Relaxed structures: Ti7NiSi8

Biaxial strain was applied to Ti7NiSi8 in the (100) plane. Positive strain is tensile. Indices refer to the conventional cell of the ordered crystal (Cm). The atoms and the rest of the lattice relaxed, so that the only stress is the imposed one.

Ti7NiSi8 (Cm), relaxed in PBEsol (VASP):
{"group": "Cm", "cell": {"a": 9.883, "b": 7.232, "c": 8.068, "beta": 127.62}, "sites": [["Ni", "2a", 0.2729, 0.5, 0.1809], ["Si", "2a", 0.3205, 0.5, 0.5401], ["Si", "2a", 0.3292, 0, 0.5445], ["Si", "2a", 0.4732, 0.5, 0.0467], ["Si", "2a", 0.4737, 0, 0.0444], ["Si", "4b", 0.2817, 0.2544, 0.9656], ["Si", "4b", 0.4207, 0.2551, 0.4461], ["Ti", "2a", 0.1483, 0.5, 0.674], ["Ti", "2a", 0.1542, 0, 0.6785], ["Ti", "2a", 0.2786, 0, 0.175], ["Ti", "4b", 0.1019, 0.2475, 0.324], ["Ti", "4b", 0.4704, 0.2539, 0.8223]]}

Ti7NiSi8 (Cm), -0.8% biaxial strain in the (100) plane, relaxed in PBEsol (VASP):
{"group": "Cm", "cell": {"a": 9.886, "b": 7.174, "c": 8.003, "beta": 127.17}, "sites": [["Ni", "2a", 0.27, 0.5, 0.1767], ["Si", "2a", 0.3203, 0.5, 0.5402], ["Si", "2a", 0.329, 0, 0.5447], ["Si", "2a", 0.4726, 0, 0.0443], ["Si", "2a", 0.4733, 0.5, 0.0468], ["Si", "4b", 0.2818, 0.255, 0.9663], ["Si", "4b", 0.4214, 0.2557, 0.4459], ["Ti", "2a", 0.1478, 0.5, 0.6743], ["Ti", "2a", 0.1545, 0, 0.6802], ["Ti", "2a", 0.2773, 0, 0.1749], ["Ti", "4b", 0.103, 0.2478, 0.324], ["Ti", "4b", 0.4714, 0.2537, 0.8227]]}

Ti7NiSi8 (Cm), +0.8% biaxial strain in the (100) plane, relaxed in PBEsol (VASP):
{"group": "Cm", "cell": {"a": 9.883, "b": 7.29, "c": 8.044, "beta": 127.25}, "sites": [["Ni", "2a", 0.0895, 0.5, 0.8139], ["Si", "2a", 0.2808, 0, 0.4599], ["Si", "2a", 0.2851, 0.5, 0.4556], ["Si", "2a", 0.4265, 0.5, 0.9534], ["Si", "2a", 0.4303, 0, 0.9556], ["Si", "4b", 0.3168, 0.2538, 0.0353], ["Si", "4b", 0.4738, 0.2455, 0.5538], ["Ti", "2a", 0.105, 0, 0.8251], ["Ti", "2a", 0.4754, 0.5, 0.3267], ["Ti", "2a", 0.4772, 0, 0.3234], ["Ti", "4b", 0.1477, 0.2458, 0.1781], ["Ti", "4b", 0.2769, 0.2528, 0.676]]}

Ti7NiSi8 (Cm), +1.6% biaxial strain in the (100) plane, relaxed in PBEsol (VASP):
{"group": "Cm", "cell": {"a": 9.885, "b": 7.348, "c": 8.002, "beta": 126.71}, "sites": [["Ni", "2a", 0.0844, 0.5, 0.8064], ["Si", "2a", 0.2814, 0, 0.4602], ["Si", "2a", 0.2855, 0.5, 0.4556], ["Si", "2a", 0.4268, 0.5, 0.9536], ["Si", "2a", 0.4312, 0, 0.9557], ["Si", "4b", 0.3178, 0.2533, 0.0364], ["Si", "4b", 0.4731, 0.2463, 0.5538], ["Ti", "2a", 0.1065, 0, 0.8254], ["Ti", "2a", 0.4769, 0.5, 0.3277], ["Ti", "2a", 0.4789, 0, 0.3256], ["Ti", "4b", 0.1475, 0.2455, 0.1787], ["Ti", "4b", 0.2759, 0.2534, 0.676]]}

Ti7NiSi8 (Cm), +1.6% biaxial strain in the (100) plane, other dimensions held, relaxed in PBEsol (VASP):
{"group": "Cm", "cell": {"a": 9.943, "b": 7.348, "c": 8.097, "beta": 127.15}, "sites": [["Ni", "2a", 0.0821, 0.5, 0.8063], ["Si", "2a", 0.2815, 0, 0.4605], ["Si", "2a", 0.2855, 0.5, 0.456], ["Si", "2a", 0.4274, 0.5, 0.954], ["Si", "2a", 0.4306, 0, 0.9563], ["Si", "4b", 0.3173, 0.2541, 0.0355], ["Si", "4b", 0.4736, 0.2461, 0.5536], ["Ti", "2a", 0.1058, 0, 0.8255], ["Ti", "2a", 0.4763, 0.5, 0.3273], ["Ti", "2a", 0.478, 0, 0.3242], ["Ti", "4b", 0.1484, 0.2458, 0.179], ["Ti", "4b", 0.2772, 0.2531, 0.6767]]}
